Relaxed structures: LuPtSb

In LuPtSb, one Pt atom in 8 was replaced by Co or Au. All runs used one cell of 24 atoms, in which the atoms and the lattice relaxed.

LuPtSb (F-43m), relaxed in r2SCAN (our DFT code):
{"group": "F-43m", "cell": {"a": 6.492}, "sites": [["Lu", "4a", 0, 0, 0], ["Pt", "4d", 0.25, 0.25, 0.75], ["Sb", "4b", 0, 0, 0.5]]}

LuPtSb (F-43m), relaxed in optPBE-vdW (VASP):
{"group": "F-43m", "cell": {"a": 6.565}, "sites": [["Lu", "4a", 0, 0, 0], ["Pt", "4d", 0.25, 0.25, 0.75], ["Sb", "4b", 0, 0, 0.5]]}

LuPtSb (F-43m), relaxed in r2SCAN+SOC (our DFT code):
{"group": "F-43m", "cell": {"a": 6.486}, "sites": [["Lu", "4a", 0, 0, 0], ["Pt", "4d", 0.25, 0.25, 0.75], ["Sb", "4b", 0, 0, 0.5]]}

LuPtSb (F-43m), relaxed in HSE06 (our DFT code):
{"group": "F-43m", "cell": {"a": 6.497}, "sites": [["Lu", "4a", 0, 0, 0], ["Pt", "4d", 0.25, 0.25, 0.75], ["Sb", "4b", 0, 0, 0.5]]}

Co substituting for Pt in LuPtSb (F-43m), 1 in 8, relaxed in r2SCAN (our DFT code):
{"group": "F-43m", "cell": {"a": 12.922}, "sites": [["Co", "4d", 0.25, 0.25, 0.75], ["Lu", "16e", 0.1241, 0.1241, 0.1241], ["Lu", "16e", 0.1275, 0.1275, 0.6275], ["Pt", "4c", 0.25, 0.25, 0.25], ["Pt", "24f", 0, 0, 0.2496], ["Sb", "16e", 0.1248, 0.1248, 0.3752], ["Sb", "16e", 0.13, 0.13, 0.87]]}

Co substituting for Pt in LuPtSb (F-43m), 1 in 8, relaxed in PBEsol (our DFT code):
{"group": "F-43m", "cell": {"a": 12.835}, "sites": [["Co", "4d", 0.25, 0.25, 0.75], ["Lu", "16e", 0.1241, 0.1241, 0.1241], ["Lu", "16e", 0.1275, 0.1275, 0.6275], ["Pt", "4c", 0.25, 0.25, 0.25], ["Pt", "24f", 0, 0, 0.2496], ["Sb", "16e", 0.1248, 0.1248, 0.3752], ["Sb", "16e", 0.1299, 0.1299, 0.8701]]}

Co substituting for Pt in LuPtSb (F-43m), 1 in 8, relaxed in optPBE-vdW (VASP):
{"group": "F-43m", "cell": {"a": 13.062}, "sites": [["Co", "4d", 0.25, 0.25, 0.75], ["Lu", "16e", 0.124, 0.124, 0.124], ["Lu", "16e", 0.1273, 0.1273, 0.6273], ["Pt", "4c", 0.25, 0.25, 0.25], ["Pt", "24f", 0, 0, 0.2494], ["Sb", "16e", 0.1248, 0.1248, 0.3752], ["Sb", "16e", 0.1302, 0.1302, 0.8698]]}

Co substituting for Pt in LuPtSb (F-43m), 1 in 8, relaxed in r2SCAN+SOC (our DFT code):
{"group": "F-43m", "cell": {"a": 12.903}, "sites": [["Co", "4d", 0.25, 0.25, 0.75], ["Lu", "16e", 0.124, 0.124, 0.124], ["Lu", "16e", 0.1275, 0.1275, 0.6275], ["Pt", "4c", 0.25, 0.25, 0.25], ["Pt", "24f", 0, 0, 0.2497], ["Sb", "16e", 0.1248, 0.1248, 0.3752], ["Sb", "16e", 0.1298, 0.1298, 0.8702]]}

Co substituting for Pt in LuPtSb (F-43m), 1 in 8, relaxed in HSE06 (our DFT code):
{"group": "F-43m", "cell": {"a": 12.926}, "sites": [["Co", "4d", 0.25, 0.25, 0.75], ["Lu", "16e", 0.1242, 0.1242, 0.1242], ["Lu", "16e", 0.1284, 0.1284, 0.6284], ["Pt", "4c", 0.25, 0.25, 0.25], ["Pt", "24f", 0, 0, 0.2498], ["Sb", "16e", 0.1245, 0.1245, 0.3755], ["Sb", "16e", 0.1292, 0.1292, 0.8708]]}

Au substituting for Pt in LuPtSb (F-43m), 1 in 8, relaxed in r2SCAN (our DFT code):
{"group": "F-43m", "cell": {"a": 13.039}, "sites": [["Au", "4d", 0.25, 0.25, 0.75], ["Lu", "16e", 0.1237, 0.1237, 0.6237], ["Lu", "16e", 0.1254, 0.1254, 0.1254], ["Pt", "4c", 0.25, 0.25, 0.25], ["Pt", "24f", 0, 0, 0.2511], ["Sb", "16e", 0.1226, 0.1226, 0.8774], ["Sb", "16e", 0.1253, 0.1253, 0.3747]]}

Au substituting for Pt in LuPtSb (F-43m), 1 in 8, relaxed in PBEsol (our DFT code):
{"group": "F-43m", "cell": {"a": 12.957}, "sites": [["Au", "4d", 0.25, 0.25, 0.75], ["Lu", "16e", 0.1237, 0.1237, 0.6237], ["Lu", "16e", 0.1254, 0.1254, 0.1254], ["Pt", "4c", 0.25, 0.25, 0.25], ["Pt", "24f", 0, 0, 0.251], ["Sb", "16e", 0.1226, 0.1226, 0.8774], ["Sb", "16e", 0.1253, 0.1253, 0.3747]]}

Au substituting for Pt in LuPtSb (F-43m), 1 in 8, relaxed in optPBE-vdW (VASP):
{"group": "F-43m", "cell": {"a": 13.19}, "sites": [["Au", "4d", 0.25, 0.25, 0.75], ["Lu", "16e", 0.1235, 0.1235, 0.6235], ["Lu", "16e", 0.1253, 0.1253, 0.1253], ["Pt", "4c", 0.25, 0.25, 0.25], ["Pt", "24f", 0, 0, 0.2512], ["Sb", "16e", 0.1226, 0.1226, 0.8774], ["Sb", "16e", 0.1253, 0.1253, 0.3747]]}

Au substituting for Pt in LuPtSb (F-43m), 1 in 8, relaxed in r2SCAN+SOC (our DFT code):
{"group": "F-43m", "cell": {"a": 13.022}, "sites": [["Au", "4d", 0.25, 0.25, 0.75], ["Lu", "16e", 0.1238, 0.1238, 0.6238], ["Lu", "16e", 0.1254, 0.1254, 0.1254], ["Pt", "4c", 0.25, 0.25, 0.25], ["Pt", "24f", 0, 0, 0.251], ["Sb", "16e", 0.1225, 0.1225, 0.8775], ["Sb", "16e", 0.1253, 0.1253, 0.3747]]}

Au substituting for Pt in LuPtSb (F-43m), 1 in 8, relaxed in HSE06 (our DFT code):
{"group": "F-43m", "cell": {"a": 13.048}, "sites": [["Au", "4d", 0.25, 0.25, 0.75], ["Lu", "16e", 0.1235, 0.1235, 0.6235], ["Lu", "16e", 0.1254, 0.1254, 0.1254], ["Pt", "4c", 0.25, 0.25, 0.25], ["Pt", "24f", 0, 0, 0.251], ["Sb", "16e", 0.1225, 0.1225, 0.8775], ["Sb", "16e", 0.1252, 0.1252, 0.3748]]}
